Relaxed structures: CdZn2S2Se

Biaxial strain was applied to CdZn2S2Se in the (0001) plane. Positive strain is tensile. Indices refer to the conventional cell of the ordered crystal (P3m1). The atoms and the rest of the lattice relaxed, so that the only stress is the imposed one.

CdZn2S2Se (P3m1), -2.4% biaxial strain in the (0001) plane, relaxed in PBEsol (VASP):
{"group": "P3m1", "cell": {"a": 3.838, "c": 10.013}, "sites": [["Cd", "1c", "2/3", "1/3", 0.6863], ["S", "1b", "1/3", "2/3", 0.2422], ["S", "1c", "2/3", "1/3", 0.9351], ["Se", "1a", 0, 0, 0.5587], ["Zn", "1a", 0, 0, 0.3168], ["Zn", "1b", "1/3", "2/3", 0.0109]]}

CdZn2S2Se (P3m1), -1.2% biaxial strain in the (0001) plane, relaxed in PBEsol (VASP):
{"group": "P3m1", "cell": {"a": 3.885, "c": 9.931}, "sites": [["Cd", "1c", "2/3", "1/3", 0.6847], ["S", "1b", "1/3", "2/3", 0.2434], ["S", "1c", "2/3", "1/3", 0.9362], ["Se", "1a", 0, 0, 0.5601], ["Zn", "1a", 0, 0, 0.3158], ["Zn", "1b", "1/3", "2/3", 0.0098]]}

CdZn2S2Se (P3m1), +1.2% biaxial strain in the (0001) plane, relaxed in PBEsol (VASP):
{"group": "P3m1", "cell": {"a": 3.979, "c": 9.768}, "sites": [["Cd", "1c", "2/3", "1/3", 0.6813], ["S", "1b", "1/3", "2/3", 0.2457], ["S", "1c", "2/3", "1/3", 0.938], ["Se", "1a", 0, 0, 0.5631], ["Zn", "1a", 0, 0, 0.3141], ["Zn", "1b", "1/3", "2/3", 0.0077]]}

CdZn2S2Se (P3m1), +2.4% biaxial strain in the (0001) plane, relaxed in PBEsol (VASP):
{"group": "P3m1", "cell": {"a": 4.027, "c": 9.689}, "sites": [["Cd", "1c", "2/3", "1/3", 0.6796], ["S", "1b", "1/3", "2/3", 0.2468], ["S", "1c", "2/3", "1/3", 0.9388], ["Se", "1a", 0, 0, 0.5646], ["Zn", "1a", 0, 0, 0.3135], ["Zn", "1b", "1/3", "2/3", 0.0068]]}

CdZn2S2Se (P3m1), +2.4% biaxial strain in the (0001) plane, other dimensions held, relaxed in PBEsol (VASP):
{"group": "P3m1", "cell": {"a": 4.027, "c": 9.849}, "sites": [["Cd", "1c", "2/3", "1/3", 0.6803], ["S", "1b", "1/3", "2/3", 0.2457], ["S", "1c", "2/3", "1/3", 0.9374], ["Se", "1a", 0, 0, 0.5639], ["Zn", "1a", 0, 0, 0.3148], ["Zn", "1b", "1/3", "2/3", 0.0079]]}
